Relaxed structures: FePO4

Biaxial strain was applied to FePO4 in the (001) plane. Positive strain is tensile. Indices refer to the conventional cell of the ordered crystal (Cmcm). The atoms and the rest of the lattice relaxed, so that the only stress is the imposed one.

FePO4 (Cmcm), spin-polarized, relaxed in PBE (VASP):
{"group": "Cmcm", "cell": {"a": 5.307, "b": 7.921, "c": 6.452}, "sites": [["Fe", "4a", 0, 0, 0], ["O", "8f", 0, 0.2377, 0.5533], ["O", "8g", 0.2406, 0.4625, 0.75], ["P", "4c", 0, 0.3467, 0.75]]}

FePO4 (Cmcm), -2% biaxial strain in the (001) plane, spin-polarized, relaxed in PBE (VASP):
{"group": "Cmcm", "cell": {"a": 5.201, "b": 7.763, "c": 6.561}, "sites": [["Fe", "4a", 0, 0, 0], ["O", "8f", 0, 0.2412, 0.0547], ["O", "8g", 0.2446, 0.4667, 0.25], ["P", "4c", 0, 0.3493, 0.25]]}

FePO4 (Cmcm), -1% biaxial strain in the (001) plane, spin-polarized, relaxed in PBE (VASP):
{"group": "Cmcm", "cell": {"a": 5.254, "b": 7.842, "c": 6.505}, "sites": [["Fe", "4a", 0, 0, 0], ["O", "8f", 0, 0.2394, 0.054], ["O", "8g", 0.2426, 0.4646, 0.25], ["P", "4c", 0, 0.348, 0.25]]}

FePO4 (Cmcm), +1% biaxial strain in the (001) plane, spin-polarized, relaxed in PBE (VASP):
{"group": "Cmcm", "cell": {"a": 5.36, "b": 8.0, "c": 6.403}, "sites": [["Fe", "4a", 0, 0, 0], ["O", "8f", 0, 0.236, 0.5528], ["O", "8g", 0.2386, 0.4604, 0.75], ["P", "4c", 0, 0.3454, 0.75]]}

FePO4 (Cmcm), +2% biaxial strain in the (001) plane, spin-polarized, relaxed in PBE (VASP):
{"group": "Cmcm", "cell": {"a": 5.413, "b": 8.08, "c": 6.358}, "sites": [["Fe", "4a", 0, 0, 0], ["O", "8f", 0, 0.2343, 0.0522], ["O", "8g", 0.2366, 0.4584, 0.25], ["P", "4c", 0, 0.3441, 0.25]]}

FePO4 (Cmcm), +2% biaxial strain in the (001) plane, other dimensions held, spin-polarized, relaxed in PBE (VASP):
{"group": "Cmcm", "cell": {"a": 5.413, "b": 8.08, "c": 6.452}, "sites": [["Fe", "4a", 0, 0, 0], ["O", "8f", 0, 0.2333, 0.055], ["O", "8g", 0.2371, 0.4569, 0.25], ["P", "4c", 0, 0.3433, 0.25]]}
